Relaxed structures: In3Ga2AlSb6

One point defect at a time was put into In3Ga2AlSb6: Al-on-Ga antisite; In vacancy (site 1 of 2); O interstitial. The perfect cell has 24 atoms. Its lattice was held, and the atoms relaxed.

In3Ga2AlSb6 (P2), relaxed in r2SCAN:
{"group": "P2", "cell": {"a": 6.341, "b": 6.376, "c": 10.018, "beta": 108.45}, "sites": [["Al", "1a", 0, 0, 0], ["Ga", "2e", 0.3331, 0, 0.6661], ["In", "1c", 0.5, 0.5, 0], ["In", "2e", 0.1668, 0.5, 0.3337], ["Sb", "1b", 0, 0.2324, 0.5], ["Sb", "1d", 0.5, 0.7675, 0.5], ["Sb", "2e", 0.1672, 0.7669, 0.8328], ["Sb", "2e", 0.3344, 0.2331, 0.1672]]}

In3Ga2AlSb6 (P2), relaxed in PBEsol:
{"group": "P2", "cell": {"a": 6.317, "b": 6.348, "c": 9.973, "beta": 108.47}, "sites": [["Al", "1a", 0, 0.0001, 0], ["Ga", "2e", 0.3331, 0, 0.6661], ["In", "1c", 0.5, 0.5002, 0], ["In", "2e", 0.1669, 0.4999, 0.3338], ["Sb", "1b", 0, 0.2322, 0.5], ["Sb", "1d", 0.5, 0.7675, 0.5], ["Sb", "2e", 0.1672, 0.7667, 0.8326], ["Sb", "2e", 0.3348, 0.2334, 0.1674]]}

In3Ga2AlSb6 (P2), relaxed in r2SCAN+D3(BJ):
{"group": "P2", "cell": {"a": 6.307, "b": 6.344, "c": 9.965, "beta": 108.45}, "sites": [["Al", "1a", 0, 0.0001, 0], ["Ga", "2e", 0.3331, 0, 0.6661], ["In", "1c", 0.5, 0.5001, 0], ["In", "2e", 0.1669, 0.5, 0.3337], ["Sb", "1b", 0, 0.2322, 0.5], ["Sb", "1d", 0.5, 0.7677, 0.5], ["Sb", "2e", 0.1671, 0.767, 0.8327], ["Sb", "2e", 0.3346, 0.233, 0.1673]]}

A neutral Al-on-Ga antisite in In3Ga2AlSb6 (P2), 24-atom cell, relaxed in r2SCAN:
24
Lattice="6.3412 0 6.3755 -6.3412 0 6.3755 3.1706 -9.5031 0" pbc="T T T"
Sb 1.578 -7.909 1.485
Sb 1.584 -1.582 1.487
In 0.001 -9.5 3.185
In 6.34 -9.501 3.189
In 3.173 -6.333 3.189
In 0 -3.169 3.188
Sb -1.58 -7.914 4.89
Sb 4.761 -7.914 4.891
Sb 1.586 -4.751 4.893
Sb -1.586 -1.583 4.887
Sb 4.75 -1.59 4.888
Al 9.507 -9.499 6.376
Ga 0.006 -6.335 6.376
Ga 6.335 -6.331 6.376
Al -3.17 -3.171 6.376
Ga 3.171 -3.173 6.376
Al 0.005 -0.001 6.374
Sb 1.585 -7.919 7.86
Sb -1.579 -4.758 7.858
Sb 4.754 -4.75 7.859
Sb 1.591 -1.591 7.863
In 3.168 -6.334 9.563
In 0 -3.175 9.564
Sb 1.579 -4.757 11.269

A neutral Al-on-Ga antisite in In3Ga2AlSb6 (P2), 24-atom cell, relaxed in PBEsol:
24
Lattice="6.3173 0 6.3479 -6.3173 0 6.3479 3.1586 -9.4593 0" pbc="T T T"
Sb 1.569 -7.87 1.48
Sb 1.577 -1.574 1.484
In 6.317 -9.457 3.176
In 3.161 -6.304 3.175
In 0 -3.157 3.174
Sb -1.572 -7.876 4.867
Sb 4.745 -7.876 4.869
Sb 1.581 -4.729 4.871
Sb -1.579 -1.576 4.863
Sb 4.732 -1.584 4.865
Al 9.47 -9.454 6.348
Ga 0.007 -6.306 6.347
Ga 6.31 -6.3 6.349
Al -3.159 -3.156 6.348
Ga 3.159 -3.158 6.347
Al 0.005 -0.001 6.347
Sb 1.577 -7.881 7.828
Sb -1.572 -4.738 7.825
Sb 4.735 -4.728 7.826
Sb 1.587 -1.585 7.831
In 6.318 -9.456 9.519
In 3.156 -6.305 9.522
In 0 -3.16 9.522
Sb 1.572 -4.737 11.219

A neutral Al-on-Ga antisite in In3Ga2AlSb6 (P2), 24-atom cell, relaxed in r2SCAN+D3(BJ):
24
Lattice="6.3073 0 6.3436 -6.3073 0 6.3436 3.1537 -9.4527 0" pbc="T T T"
Sb 1.568 -7.866 1.477
Sb 1.575 -1.573 1.479
In 6.306 -9.45 3.173
In 0.001 -9.45 3.169
In 3.156 -6.3 3.172
In 0 -3.153 3.172
Sb -1.571 -7.872 4.866
Sb 4.736 -7.872 4.868
Sb 1.579 -4.726 4.869
Sb -1.577 -1.575 4.863
Sb 4.725 -1.582 4.864
Al 9.455 -9.448 6.344
Ga 0.007 -6.301 6.343
Ga 6.3 -6.296 6.344
Al -3.154 -3.154 6.344
Ga 3.154 -3.156 6.343
Al 0.005 -0.001 6.343
Sb 1.575 -7.877 7.82
Sb -1.57 -4.734 7.817
Sb 4.728 -4.725 7.819
Sb 1.583 -1.583 7.823
In 3.151 -6.301 9.515
In 0 -3.159 9.515
Sb 1.571 -4.732 11.214

A neutral In vacancy (site 1 of 2) in In3Ga2AlSb6 (P2), 24-atom cell, relaxed in r2SCAN:
23
Lattice="6.3412 0 6.3755 -6.3412 0 6.3755 3.1706 -9.5031 0" pbc="T T T"
Sb 1.623 -7.895 1.541
Sb 1.737 -1.405 1.512
In 0.142 -3.154 3.133
In -3.171 0 3.204
In 3.358 -6.459 3.253
Sb 5.012 -8.19 4.846
Sb 4.5 -1.313 4.846
Sb -1.623 -7.865 4.852
Sb 1.684 -4.801 4.891
Sb -1.548 -1.638 4.852
Al 9.498 -9.487 6.369
Ga 0.032 -6.367 6.379
Ga 6.335 -6.395 6.378
Ga -3.202 -3.136 6.379
Ga 3.177 -3.108 6.378
Al 0.013 -0.016 6.369
Sb -1.585 -4.752 7.84
Sb 4.756 -4.752 7.842
Sb 1.434 -8.098 7.887
Sb 1.548 -1.608 7.916
In 3.028 -6.349 9.509
In -0.187 -3.044 9.628
Sb 1.487 -4.702 11.267

A neutral In vacancy (site 1 of 2) in In3Ga2AlSb6 (P2), 24-atom cell, relaxed in PBEsol:
23
Lattice="6.3173 0 6.3479 -6.3173 0 6.3479 3.1586 -9.4593 0" pbc="T T T"
Sb 1.625 -7.863 1.528
Sb 1.799 -1.332 1.569
In 0.16 -3.142 3.106
In 3.358 -6.441 3.245
In -3.159 0 3.195
Sb 5.042 -8.205 4.776
Sb -1.628 -7.825 4.83
Sb -1.531 -1.635 4.83
Sb 4.434 -1.254 4.776
Sb 1.684 -4.792 4.874
Al 3.168 -9.439 6.342
Ga 6.303 -6.384 6.332
Ga 3.173 -3.075 6.332
Al 6.308 -0.02 6.342
Ga 0.042 -6.355 6.371
Ga -3.201 -3.105 6.371
Sb -1.579 -4.73 7.804
Sb 4.738 -4.73 7.795
Sb 1.36 -8.127 7.917
Sb 1.534 -1.597 7.876
In 2.999 -6.317 9.454
In -0.199 -3.018 9.593
Sb 1.474 -4.668 11.222

A neutral In vacancy (site 1 of 2) in In3Ga2AlSb6 (P2), 24-atom cell, relaxed in r2SCAN+D3(BJ):
23
Lattice="6.3073 0 6.3436 -6.3073 0 6.3436 3.1537 -9.4527 0" pbc="T T T"
Sb 1.619 -7.853 1.537
Sb 1.751 -1.37 1.522
In 0.155 -3.142 3.109
In 3.358 -6.435 3.24
In -3.154 0 3.193
Sb 5.015 -8.177 4.811
Sb -1.622 -7.817 4.825
Sb -1.532 -1.636 4.825
Sb 4.446 -1.276 4.811
Sb 1.683 -4.786 4.867
Al 9.447 -9.443 6.338
Ga 6.304 -6.367 6.342
Ga 3.157 -3.085 6.342
Al 0.014 -0.01 6.338
Ga 0.035 -6.341 6.351
Ga -3.189 -3.112 6.351
Sb -1.577 -4.726 7.797
Sb 4.73 -4.726 7.794
Sb 1.403 -8.082 7.866
Sb 1.535 -1.6 7.881
In 2.999 -6.31 9.453
In -0.204 -3.017 9.583
Sb 1.471 -4.666 11.211

A neutral O interstitial in In3Ga2AlSb6 (P2), 24-atom cell, relaxed in r2SCAN:
25
Lattice="6.3412 0 6.3755 -6.3412 0 6.3755 3.1706 -9.5031 0" pbc="T T T"
Sb 1.428 -1.648 1.236
Sb 1.674 -7.793 1.564
In 0.006 -3.202 3.112
In 0.104 -9.46 3.176
In 3.282 -6.26 3.251
Sb 4.408 -1.865 4.455
Sb -1.525 -1.601 4.848
Sb 4.859 -7.942 4.863
Sb -1.422 -7.839 4.865
Sb 1.621 -4.7 4.872
O 5.231 -0.264 5.192
Al 3.217 -9.498 6.329
Al -3.126 -9.252 6.326
Ga 0.106 -6.299 6.338
Ga -3.124 -3.178 6.312
Ga 6.419 -6.337 6.365
Ga 3.161 -3.18 6.395
Sb 1.609 -7.947 7.831
Sb -1.525 -4.757 7.798
Sb 4.752 -4.797 7.806
Sb 1.664 -1.52 7.854
In -3.384 -0.031 9.282
In 3.219 -6.398 9.548
In 0.122 -3.221 9.467
Sb 1.649 -4.782 11.226

A neutral O interstitial in In3Ga2AlSb6 (P2), 24-atom cell, relaxed in PBEsol:
25
Lattice="6.3173 0 6.3479 -6.3173 0 6.3479 3.1586 -9.4593 0" pbc="T T T"
Sb 1.396 -1.663 1.209
Sb 1.673 -7.756 1.568
In 0.003 -3.203 3.1
In 0.109 -9.417 3.172
In 3.281 -6.232 3.246
Sb 4.382 -1.845 4.425
Sb 4.847 -7.917 4.842
Sb -1.519 -1.607 4.828
Sb -1.4 -7.794 4.852
Sb 1.635 -4.662 4.855
Al 3.202 -9.458 6.302
Al -3.123 -9.204 6.284
Ga 0.123 -6.256 6.318
Ga 6.397 -6.318 6.34
Ga -3.11 -3.175 6.288
Ga 3.164 -3.146 6.386
Sb 1.597 -7.917 7.802
Sb 4.73 -4.789 7.775
Sb -1.514 -4.734 7.773
Sb 1.656 -1.506 7.835
In -3.402 -0.041 9.216
In 0.124 -3.204 9.44
In 3.206 -6.384 9.511
Sb 1.645 -4.77 11.18
O -1.122 -0.2 11.459

A neutral O interstitial in In3Ga2AlSb6 (P2), 24-atom cell, relaxed in r2SCAN+D3(BJ):
25
Lattice="6.3073 0 6.3436 -6.3073 0 6.3436 3.1537 -9.4527 0" pbc="T T T"
Sb 1.398 -1.651 1.208
Sb 1.671 -7.746 1.564
In 0.005 -3.195 3.095
In 0.112 -9.409 3.167
In 3.275 -6.224 3.244
Sb 4.381 -1.85 4.429
Sb 4.84 -7.909 4.84
Sb -1.406 -7.794 4.846
Sb -1.513 -1.601 4.826
Sb 1.62 -4.669 4.854
O 5.181 -0.223 5.138
Al 3.201 -9.45 6.297
Al -3.12 -9.195 6.282
Ga 0.111 -6.259 6.314
Ga 6.386 -6.31 6.336
Ga -3.107 -3.168 6.281
Ga 3.152 -3.154 6.372
Sb 1.596 -7.914 7.793
Sb 4.723 -4.781 7.767
Sb -1.511 -4.725 7.767
Sb 1.66 -1.504 7.82
In -3.387 -0.043 9.218
In 0.131 -3.197 9.43
In 3.2 -6.377 9.501
Sb 1.643 -4.765 11.172
